Crystal record: Pd4Al3 (Immm)

This crystal was built from Ag4Al3 (Immm) by replacing Ag by Pd.

Method
Our DFT code relaxed the cell in r2SCAN, with our DFT code's soft PAW datasets, plane waves to 500 eV, Gaussian smearing of 0.1 eV. A copy was also relaxed with the hybrid HSE06 (our DFT code), PBEsol (our DFT code) and the machine-learned potential PET-OMAD-S.

Computing times, on virtual CPUs of a shared AMD EPYC server
Method | k-points | One run
r2SCAN (our DFT code) | 13×13×13 | 2.6 min on 1 CPU
PBEsol (our DFT code) | 13×13×13 | 84 s on 1 CPU
MGGAC (VASP) | 13×13×13 | not given
r2SCAN+D3(BJ) (our DFT code) | 13×13×13 | 2.1 min on 1 CPU
HISS (our DFT code) | 11×11×11 | 52 s on 16 CPUs
HSE06 (our DFT code) | 11×11×11 | 54 s on 16 CPUs
PET-OMAD-S | n/a | under 1 s on 1 CPU
One run is the wall time to compute the 7-atom cell from scratch, at fixed geometry with those k-points, plus any analysis of its bands, orbitals and charges, which differs between methods.

HSE06 tends to make a metal's bands too wide and its moments too large, so a GGA is often nearer to measurement. The density of states is a broadened average over interpolated bands, and can be 20% or more from the value at the Fermi level itself.

Structure
Orthorhombic, Immm (No. 71), with a = 2.911 Å, b = 3.588 Å, c = 19.579 Å
Al 2a (0, 0, 0), 4i (0, 0, 0.2927)
Pd 4i (0, 0, 0.1567), 4i (0, 0, 0.4309)

Properties
Property | r2SCAN | HSE06 | PBEsol | PET-OMAD-S
Formation energy (eV/atom) | −0.744 | −0.893 | −0.741 | −0.742
Volume per atom (Å³) | 14.61 | 14.66 | 14.44 | 14.44
Bulk modulus (GPa) | n/a | n/a | 160 | 152
Density of states within 0.4 eV of E_F (states/eV per atom) | 0.35 | 0.29 | 0.38 | n/a
Shear modulus (GPa) | n/a | n/a | 47 | 45
Debye temperature from elasticity (K) | n/a | n/a | 327 | 320

It has no band gap in r2SCAN. It has none in HISS or HSE06 either. The force field EAM has no result, as it relaxes the crystal to another structure.

Stability
At 0 K, r2SCAN finds no imaginary vibration at the zone centre, though PET-OMAD-S finds it unstable, with imaginary vibration in a supercell of 56 atoms (down to 59i cm⁻¹).